Ho2Ni3Ge2 (Pmma)

The starting structure is that of Ca2Ni3Ge2 (Pmma), with Ca replaced by Ho.

Method
VASP relaxed the atoms and the lattice in PBE, with PBE PAW potentials (Ni_pv, Ge_d, Ho_3), a 520 eV cutoff, Gaussian smearing of 0.1 eV and 3×7×4 k-points along the computed cell's own vectors. The spins are collinear and spin–orbit coupling is left out, so no moment has an orbital part. An atom's moment is the part within a sphere round it, so the atoms' moments needn't add up to the cell's.

Computing times, on virtual CPUs of a shared server
Method | k-points | Work | Runs | Total CPU time
PBE (VASP) | 3×7×4 | 1 cell of 14 atoms, relaxed | 5 | 9.9 h
A total includes any relaxation, mostly from another method's geometry, and further runs for band edges, spin states, other properties or references, whose cells and meshes can differ.

The 4f electrons of Ho are frozen in the core, as in Ho³⁺, so no computed moment includes theirs. By Hund's rules the free ion has 10 μB, from spin and orbit together, and a crystal's field can lower that. The PBE formation energy is against the pure elements, each relaxed by the same method, and has no fitted corrections. In a test on known compounds, such values lay typically 0.05 eV per atom from measured enthalpies, and over 0.18 in one case of ten. It doesn't show whether the crystal is stable against other compounds.

Results
Property | Method and value
Net spin moment of the 14-atom cell, without the 4f electrons of Ho | PBE gives 0.00 μB
Formation energy | PBE gives −0.649 eV/atom
Volume | PBE gives 17.12 Å³ per atom

In PBE the state given has no atom with a moment of 0.1 μB or more, and no gap or one of under 0.1 eV. Its spins started with sizes of 1.5 μB on Ni. The crystal was first relaxed from a start with parallel spins, and two other patterns of signs were then tried at that geometry. Both ended with much the same moments as the first. An order that wasn't tried may lie lower. The relaxation kept the symmetry of the atoms and their starting spins. Any distortions of under 0.02 Å were then averaged out.

Structure
The crystal is orthorhombic (Pmma). Its 14-atom cell in JSON:
{"lattice_angstrom": [[9.0286, 0.0, 0.0], [0.0, 3.9854, 0.0], [0.0, 0.0, 6.6611]], "species": ["Ni", "Ni", "Ni", "Ni", "Ni", "Ni", "Ge", "Ge", "Ge", "Ge", "Ho", "Ho", "Ho", "Ho"], "fractional": [[0.25, 0.5, 0.1865], [0.75, 0.5, 0.8135], [0.0612, 0.0, 0.1812], [0.9388, 0.0, 0.8188], [0.4388, 0.0, 0.1812], [0.5612, 0.0, 0.8188], [0.25, 0.0, 0.4264], [0.75, 0.0, 0.5736], [0.0, 0.5, 0.0], [0.5, 0.5, 0.0], [0.25, 0.0, 0.8633], [0.75, 0.0, 0.1367], [0.0, 0.5, 0.5], [0.5, 0.5, 0.5]]}

Spin moments in μB, without the 4f electrons of Ho, in the same order of atoms:
PBE: 0.00 0.00 0.00 0.00 0.00 0.00 0.00 0.00 0.00 0.00 0.00 0.00 0.00 0.00